Relaxed structures: HfZr2TiS8

Sheets with different numbers of (100) layers were taken from layered HfZr2TiS8, stacked as in the bulk. Indices refer to the conventional cell of the ordered crystal (P2). Each sheet stands free in vacuum, and its atoms and in-plane lattice relaxed.

HfZr2TiS8 (P2), relaxed in HSE06+D3 (VASP):
{"group": "P2", "cell": {"a": 5.969, "b": 7.176, "c": 6.208, "beta": 90.13}, "sites": [["Hf", "1a", 0, 0.9975, 0], ["S", "2e", 0.2369, 0.9894, 0.6635], ["S", "2e", 0.2374, 0.7521, 0.181], ["S", "2e", 0.2375, 0.5112, 0.6597], ["S", "2e", 0.2437, 0.2479, 0.1639], ["Ti", "1b", 0, 0.7495, 0.5], ["Zr", "1a", 0, 0.5035, 0], ["Zr", "1b", 0, 0.2486, 0.5]]}

HfZr2TiS8 (P2), relaxed in rev-vdW-DF2 (VASP):
{"group": "P2", "cell": {"a": 5.772, "b": 7.172, "c": 6.2, "beta": 90.12}, "sites": [["Hf", "1a", 0, 0.9976, 0], ["S", "2e", 0.2487, 0.99, 0.6637], ["S", "2e", 0.2496, 0.752, 0.18], ["S", "2e", 0.2496, 0.5106, 0.6599], ["S", "2e", 0.2559, 0.2479, 0.1641], ["Ti", "1b", 0, 0.7492, 0.5], ["Zr", "1a", 0, 0.5035, 0], ["Zr", "1b", 0, 0.2486, 0.5]]}

HfZr2TiS8 (P2), relaxed in r2SCAN+D3(BJ) (VASP):
{"group": "P2", "cell": {"a": 5.806, "b": 7.196, "c": 6.222, "beta": 90.13}, "sites": [["Hf", "1a", 0, 0.9976, 0], ["S", "2e", 0.244, 0.9898, 0.6643], ["S", "2e", 0.2447, 0.7524, 0.1798], ["S", "2e", 0.2451, 0.5105, 0.6599], ["S", "2e", 0.251, 0.2475, 0.1638], ["Ti", "1b", 0, 0.7498, 0.5], ["Zr", "1a", 0, 0.5035, 0], ["Zr", "1b", 0, 0.2488, 0.5]]}

A sheet of HfZr2TiS8 (P2), 1 layer, relaxed in HSE06+D3 (VASP):
12
Lattice="7.187 0 0 0 6.2166 0 0 0 15.954" pbc="T T F"
S 5.405 1.015 6.52
S 1.782 1.123 6.559
S 0.076 4.122 6.561
S 3.514 4.098 6.558
Hf 0.017 0 7.977
Zr 3.569 0 7.977
Ti 1.8 3.108 7.977
Zr 5.4 3.108 7.977
S 0.076 2.095 9.393
S 3.514 2.119 9.396
S 1.782 5.094 9.394
S 5.405 5.201 9.434

A sheet of HfZr2TiS8 (P2), 1 layer, relaxed in rev-vdW-DF2 (VASP):
12
Lattice="7.1867 0 0 0 6.2057 0 0 0 15.954" pbc="T T F"
S 5.405 1.013 6.503
S 1.782 1.116 6.542
S 0.07 4.117 6.545
S 3.515 4.091 6.541
Hf 0.015 0 7.977
Zr 3.567 0 7.977
Ti 1.808 3.103 7.977
Zr 5.406 3.103 7.977
S 0.07 2.089 9.409
S 3.515 2.115 9.413
S 1.782 5.09 9.412
S 5.405 5.192 9.451

A sheet of HfZr2TiS8 (P2), 1 layer, relaxed in r2SCAN+D3(BJ) (VASP):
12
Lattice="7.2148 0 0 0 6.2326 0 0 0 15.954" pbc="T T F"
S 5.429 1.016 6.519
S 1.786 1.119 6.558
S 0.072 4.138 6.56
S 3.531 4.11 6.555
Hf 0.016 0 7.977
Zr 3.582 0 7.977
Ti 1.808 3.116 7.977
Zr 5.422 3.116 7.977
S 0.072 2.095 9.394
S 3.531 2.123 9.399
S 1.786 5.113 9.396
S 5.429 5.217 9.435

A sheet of HfZr2TiS8 (P2), 2 layers, relaxed in HSE06+D3 (VASP):
24
Lattice="7.1823 0 0 0 6.2127 0 0 0 21.7263" pbc="T T F"
S 5.402 1.012 6.411
S 1.781 1.123 6.454
S 0.079 4.118 6.454
S 3.509 4.094 6.451
Ti 1.799 3.103 7.882
Zr 5.397 3.107 7.863
Hf 0.018 6.211 7.868
Zr 3.567 6.21 7.868
S 0.074 2.092 9.283
S 3.514 2.116 9.288
S 1.78 5.092 9.288
S 5.402 5.195 9.323
S 5.402 1.03 12.403
S 1.78 1.133 12.438
S 0.074 4.132 12.443
S 3.514 4.109 12.438
Ti 1.799 3.122 13.844
Hf 0.018 0.014 13.858
Zr 3.567 0.015 13.858
Zr 5.397 3.118 13.863
S 0.079 2.107 15.272
S 3.509 2.131 15.275
S 1.781 5.101 15.272
S 5.402 5.213 15.315

A sheet of HfZr2TiS8 (P2), 2 layers, relaxed in rev-vdW-DF2 (VASP):
24
Lattice="7.1824 0 0 0 6.2017 0 0 0 21.7263" pbc="T T F"
S 5.402 1.009 6.49
S 1.78 1.12 6.54
S 0.078 4.113 6.538
S 3.506 4.086 6.534
Zr 5.4 3.106 7.95
Ti 1.805 3.092 8.007
Hf 0.016 6.197 7.964
Zr 3.565 6.196 7.962
S 0.063 2.088 9.406
S 3.522 2.111 9.411
S 1.781 5.093 9.415
S 5.401 5.184 9.441
S 5.401 1.029 12.285
S 1.781 1.12 12.312
S 0.063 4.126 12.321
S 3.522 4.103 12.316
Ti 1.805 3.122 13.719
Hf 0.016 0.016 13.762
Zr 3.565 0.017 13.764
Zr 5.4 3.108 13.777
S 0.078 2.101 15.189
S 3.506 2.127 15.192
S 1.78 5.093 15.187
S 5.402 5.205 15.236

A sheet of HfZr2TiS8 (P2), 2 layers, relaxed in r2SCAN+D3(BJ) (VASP):
24
Lattice="7.2085 0 0 0 6.227 0 0 0 21.7263" pbc="T T F"
S 5.424 1.012 6.481
S 1.785 1.121 6.526
S 0.077 4.133 6.525
S 3.523 4.104 6.52
Zr 5.418 3.116 7.93
Hf 0.017 6.224 7.937
Zr 3.579 6.223 7.938
Ti 1.806 3.107 7.967
S 0.068 2.092 9.359
S 3.533 2.12 9.366
S 1.784 5.113 9.366
S 5.424 5.208 9.396
S 5.424 1.031 12.33
S 1.784 1.126 12.36
S 0.068 4.147 12.367
S 3.533 4.12 12.361
Hf 0.017 0.015 13.789
Zr 3.579 0.016 13.788
Ti 1.806 3.132 13.76
Zr 5.418 3.123 13.796
S 0.077 2.106 15.201
S 3.523 2.135 15.206
S 1.785 5.118 15.2
S 5.424 5.227 15.246
